Relaxed structures: AgCu2Al3

Shear strain was applied to AgCu2Al3 between [100] and [010]. The strain is the decrease of the right angle between them, in hundredths of a radian. Indices refer to the conventional cell of the ordered crystal (P2/m). Only the atoms relaxed in the strained cells.

AgCu2Al3 (P2/m), relaxed in LDA (VASP):
{"group": "P2/m", "cell": {"a": 4.426, "b": 2.803, "c": 6.686, "beta": 90.15}, "sites": [["Ag", "1g", 0.5, 0, 0.5], ["Al", "1f", 0, 0.5, 0.5], ["Al", "2m", 0.1976, 0, 0.152], ["Cu", "2n", 0.3089, 0.5, 0.8398]]}

AgCu2Al3 (P2/m), +0.75% shear strain between [100] and [010], relaxed in r2SCAN (VASP):
{"group": "P-1", "cell": {"a": 2.821, "b": 4.492, "c": 6.753, "alpha": 89.81, "beta": 90.0, "gamma": 89.57}, "sites": [["Ag", "1g", 0, 0.5, 0.5], ["Al", "1f", 0.5, 0, 0.5], ["Al", "2i", 0.0007, 0.1928, 0.154], ["Cu", "2i", 0.4997, 0.6898, 0.1579]]}

AgCu2Al3 (P2/m), +0.75% shear strain between [100] and [010], relaxed in PBEsol (Quantum ESPRESSO):
{"group": "P-1", "cell": {"a": 2.818, "b": 4.467, "c": 6.745, "alpha": 89.8, "beta": 90.0, "gamma": 89.57}, "sites": [["Ag", "1g", 0, 0.5, 0.5], ["Al", "1f", 0.5, 0, 0.5], ["Al", "2i", 0.001, 0.1955, 0.8471], ["Cu", "2i", 0.4995, 0.6902, 0.8404]]}

AgCu2Al3 (P2/m), +1.5% shear strain between [100] and [010], relaxed in r2SCAN (VASP):
{"group": "P-1", "cell": {"a": 2.821, "b": 4.492, "c": 6.753, "alpha": 89.81, "beta": 90.0, "gamma": 89.14}, "sites": [["Ag", "1g", 0, 0.5, 0.5], ["Al", "1f", 0.5, 0, 0.5], ["Al", "2i", 0.0015, 0.1929, 0.154], ["Cu", "2i", 0.4994, 0.6898, 0.1579]]}

AgCu2Al3 (P2/m), +1.5% shear strain between [100] and [010], relaxed in PBEsol (Quantum ESPRESSO):
{"group": "P-1", "cell": {"a": 2.818, "b": 4.467, "c": 6.745, "alpha": 89.8, "beta": 90.0, "gamma": 89.14}, "sites": [["Ag", "1g", 0, 0.5, 0.5], ["Al", "1f", 0.5, 0, 0.5], ["Al", "2i", 0.002, 0.1956, 0.8472], ["Cu", "2i", 0.4989, 0.6902, 0.8404]]}

AgCu2Al3 (P2/m), +2.25% shear strain between [100] and [010], relaxed in r2SCAN (VASP):
{"group": "P-1", "cell": {"a": 2.821, "b": 4.492, "c": 6.753, "alpha": 89.81, "beta": 90.0, "gamma": 88.71}, "sites": [["Ag", "1g", 0, 0.5, 0.5], ["Al", "1f", 0.5, 0, 0.5], ["Al", "2i", 0.0022, 0.193, 0.1539], ["Cu", "2i", 0.499, 0.6898, 0.158]]}

AgCu2Al3 (P2/m), +2.25% shear strain between [100] and [010], relaxed in PBEsol (Quantum ESPRESSO):
{"group": "P-1", "cell": {"a": 2.818, "b": 4.467, "c": 6.745, "alpha": 89.8, "beta": 90.0, "gamma": 88.71}, "sites": [["Ag", "1g", 0, 0.5, 0.5], ["Al", "1f", 0.5, 0, 0.5], ["Al", "2i", 0.003, 0.1957, 0.8473], ["Cu", "2i", 0.4984, 0.6902, 0.8403]]}

AgCu2Al3 (P2/m), +2.25% shear strain between [100] and [010], relaxed in LDA (VASP):
{"group": "P-1", "cell": {"a": 2.802, "b": 4.427, "c": 6.693, "alpha": 89.8, "beta": 90.0, "gamma": 88.71}, "sites": [["Ag", "1g", 0, 0.5, 0.5], ["Al", "1f", 0.5, 0, 0.5], ["Al", "2i", 0.0033, 0.1978, 0.8482], ["Cu", "2i", 0.498, 0.691, 0.8396]]}
